Crystal record: TaNb3SeS11 (Pm)

This crystal was modelled from TaSe3 (P21/m) by replacing 91.7% of the Se by S in an ordered pattern, then replacing 75% of the Ta by Nb in an ordered pattern.

We optimised the atoms and lattice with plane-wave r2SCAN+D3(BJ) in VASP, keeping the symmetry. For comparison we relaxed it with rev-vdW-DF2 (VASP).

Computing times, on virtual CPUs of a shared Intel Xeon server
Method | k-points | One run
r2SCAN+D3(BJ) (VASP) | 4×10×4 | 4.3 min on 8 CPUs
rev-vdW-DF2 (VASP) | 4×10×4 | 2.8 min on 8 CPUs
MVS (VASP) | 4×10×4 | 4.3 min on 6 CPUs
One run is the wall time to compute the 16-atom cell from scratch, at fixed geometry with those k-points, plus any analysis of its bands, orbitals and charges, which differs between methods.

The formation energy's elemental references include the S8 molecule. Optical values are for the mean permittivity over polarisations, from direct transitions, broadened by 0.1 eV or more, and lack excitons, local fields and phonons. They have a k-mesh of their own (6×14×6), which can leave them a few per cent off. In tests on known crystals, the index and extinction at 193 nm were typically 0.1 off, and at times 0.6.

Monoclinic, Pm (No. 6), with a = 9.447 Å, b = 3.386 Å, c = 9.830 Å, β = 106.2°
S 1b (0.119, 1/2, 0.600), 1a (0.880, 0, 0.402), 1b (0.432, 1/2, 0.088), 1a (0.572, 0, 0.914), 1b (0.581, 1/2, 0.367), 1a (0.413, 0, 0.633), 1a (0.245, 0, 0.366), 1b (0.797, 1/2, 0.130), 1a (0.206, 0, 0.870), 1b (0.927, 1/2, 0.847), 1a (0.088, 0, 0.160)
Se 1b (0.736, 1/2, 0.619)
Nb 1b (0.040, 1/2, 0.328), 1b (0.377, 1/2, 0.806), 1a (0.627, 0, 0.195)
Ta 1a (0.958, 0, 0.676)

Property | Method and value
Formation energy (eV/atom) | r2SCAN+D3(BJ) gives −1.005, rev-vdW-DF2 gives −0.971
Volume per atom (Å³) | r2SCAN+D3(BJ) gives 18.87, rev-vdW-DF2 gives 18.84
Reflectance at 589 nm (%) | r2SCAN+D3(BJ) gives 41.8, rev-vdW-DF2 gives 45.7
Refractive index at 589 nm | r2SCAN+D3(BJ) gives 4.34, rev-vdW-DF2 gives 4.32
Extinction coefficient at 193 nm | r2SCAN+D3(BJ) gives 2.29, rev-vdW-DF2 gives 2.24

It has no band gap in r2SCAN+D3(BJ), and the states at the Fermi level are mainly S p and Nb d.